Sn2Bi2S5 (Cm)

Sn2Bi2S5 was modelled from Sn2Sb2Se5 (Cm; itself made from Ge2Sb2Te5 by substitution) by replacing Se by Te, then replacing Sb by Bi, then replacing Te by S.

Structure relaxed by r2SCAN in our DFT code. Also run on that structure: the hybrid HSE06 (VASP). Relaxed separately: PBEsol (our DFT code) and r2SCAN+SOC (our DFT code).

Computing times, on virtual CPUs of a shared AMD EPYC server
Method | k-points | One run
r2SCAN (our DFT code) | 5×5×4 | 2.5 min on 1 CPU
PBEsol (our DFT code) | 5×5×4 | 62 s on 1 CPU
r2SCAN+SOC (our DFT code) | 5×5×4 | 3.7 min on 8 CPUs
HSE06 (VASP) | 3×3×2 | not given
One run is the wall time to compute the 9-atom cell from scratch, at fixed geometry with those k-points, plus any analysis of its bands, orbitals and charges, which differs between methods.

The formation energy's elemental references include the S8 molecule.

data_Sn2Bi2S5
_symmetry_space_group_name_H-M 'Cm'
_symmetry_Int_Tables_number 8
_cell_length_a 13.079
_cell_length_b 5.7
_cell_length_c 9.18
_cell_angle_alpha 90
_cell_angle_beta 134.23
_cell_angle_gamma 90
loop_
_atom_site_label
_atom_site_fract_x
_atom_site_fract_y
_atom_site_fract_z
S1 0.8091 0 0.1896
S2 0.419 0 0.6156
S3 0.0107 0 0.0236
S4 0.5792 0 0.3889
S5 0.2228 0 0.8335
Sn1 0.4867 0 0.9783
Sn2 0.087 0 0.3735
Bi1 0.6802 0 0.7809
Bi2 0.3053 0 0.2161

Sn has 6 S at 2.62 to 3.24 Å; Bi has 6 S at 2.60 to 3.20 Å.

Band gap (eV): r2SCAN gives 0.27, HSE06 gives 0.44, PBEsol gives 0.00
Formation energy (eV/atom): r2SCAN gives −0.404, PBEsol gives −0.400, r2SCAN+SOC gives −0.338
Volume per atom (Å³): r2SCAN gives 27.24, PBEsol gives 25.90, r2SCAN+SOC gives 26.93
Bulk modulus (GPa): PBEsol gives 40
Shear modulus (GPa): PBEsol gives 21
Debye temperature from elasticity (K): PBEsol gives 215

The hybrid HISS in our DFT code has no result, as its relaxation didn't settle in 14 steps.

At 0 K, r2SCAN finds it unstable, with imaginary vibration at the zone centre (down to 33i cm⁻¹), though PBEsol finds no imaginary vibration at the zone centre.